MnCrN2F2 (Cmmm)

MnCrN2F2 was built from CrNF (Cmmm; itself made from CrO2 by substitution) by making a 1 + 1 superlattice of Cr and Mn (001) planes (on the ordered crystal's own axes).

Method
We optimised the atoms and lattice with plane-wave PBEsol in Quantum ESPRESSO, keeping the symmetry. We then ran PBEsol+U (VASP; U = 3.5 eV on Cr d, U = 4.5 eV on Mn d) and MS2 (GPAW) on the result.

Computing times, on virtual CPUs of a shared Intel Xeon server
Method | k-points | One run
PBEsol (Quantum ESPRESSO) | 13×8×8 | 3.1 min on 8 CPUs
PBEsol+U (VASP) | 13×8×8 | not given
MS2 (GPAW) | 13×8×8 | not given
HSE06 (VASP) | 7×5×5 | not given
One run is the wall time to compute the 6-atom cell from scratch, at fixed geometry with those k-points, plus any analysis of its bands, orbitals and charges, which differs between methods.

The formation energy's elemental references include antiferromagnetic fcc Mn. The density of states is a broadened average over interpolated bands, and can be 20% or more from the value at the Fermi level itself. Bulk MnCrN2F2 (1 + 1 superlattice) was computed with parallel spins. At its relaxed geometry under PBEsol, one antiparallel start ends about 210 meV per magnetic atom higher, and no other order was tried.

Structure
The crystal is orthorhombic (Cmmm). Its primitive cell in fractional coordinates:
a, b, c = 2.832, 4.894, 4.894 Å; α, β, γ = 101.18°, 90°, 90°
N 0 0.7971 0.7971
N 0 0.2029 0.2029
F 0.5 0.325 0.675
F 0.5 0.675 0.325
Mn 0.5 0 0
Cr 0 0.5 0.5

Properties
Formation energy (eV/atom): PBEsol gives −0.974
Spin moment per atom (μB): PBEsol gives 0.83, PBEsol+U gives 0.83, MS2 gives 0.83
Volume per atom (Å³): PBEsol gives 11.09
Density of states within 0.4 eV of E_F (states/eV per atom): PBEsol gives 0.36, PBEsol+U gives 0.23, MS2 gives 0.18

It has no band gap in PBEsol, and the states at the Fermi level are mainly N p and Cr d. The machine-learned potential SevenNet-l3i5 has no result, as it relaxes the crystal to another structure.